V4Mo3Fe (P4/mmm)

V4Mo3Fe was derived from V4Mo3Co (P4/mmm) by replacing Co by Ru, then replacing Ru by Fe.

How was it computed?
We optimised the atoms and lattice with plane-wave r2SCAN in VASP, keeping the symmetry. We then ran PBEsol+SOC (VASP) on the result. For comparison we relaxed it with PBEsol (GPAW) and the machine-learned potential SevenNet-0.

Computing times, on virtual CPUs of a shared Intel Xeon server
Method | k-points | One run
r2SCAN (VASP) | 13×13×3 | not given
PBEsol (GPAW) | 13×13×3 | 2.8 min on 8 CPUs
PBEsol+SOC (VASP) | 13×13×3 | not given
LAK (VASP) | 13×13×3 | not given
SevenNet-0 | n/a | under 1 s on 1 CPU
One run is the wall time to compute the 8-atom cell from scratch, at fixed geometry with those k-points, plus any analysis of its bands, orbitals and charges, which differs between methods.

r2SCAN tends to overstate a metal's moments. The density of states is a broadened average over interpolated bands, and can be 20% or more from the value at the Fermi level itself. The spins were started parallel, and another order may lie lower.

Where are the atoms?
The crystal is tetragonal (P4/mmm). Its primitive cell in POSCAR format:
V4Mo3Fe
1.0
3.0423 0 0
0 3.0423 0
0 0 12.0773
V Fe Mo
4 1 3
Direct
0 0 0.128
0 0 0.872
0 0 0.3804
0 0 0.6196
0.5 0.5 0.5
0.5 0.5 0
0.5 0.5 0.2552
0.5 0.5 0.7448

What is known of its stability?
At 0 K, SevenNet-0 finds almost no stiffness against one strain.

What does the calculation predict?
Property | Method and value
Formation energy (eV/atom) | PBEsol gives −0.117, SevenNet-0 gives −0.164
Spin moment per atom (μB) | PBEsol gives 0.06, PBEsol+SOC gives 0.07
Volume per atom (Å³) | PBEsol gives 13.51, SevenNet-0 gives 13.90
Density of states at E_F (states/eV per atom) | PBEsol gives 0.69, PBEsol+SOC gives 0.69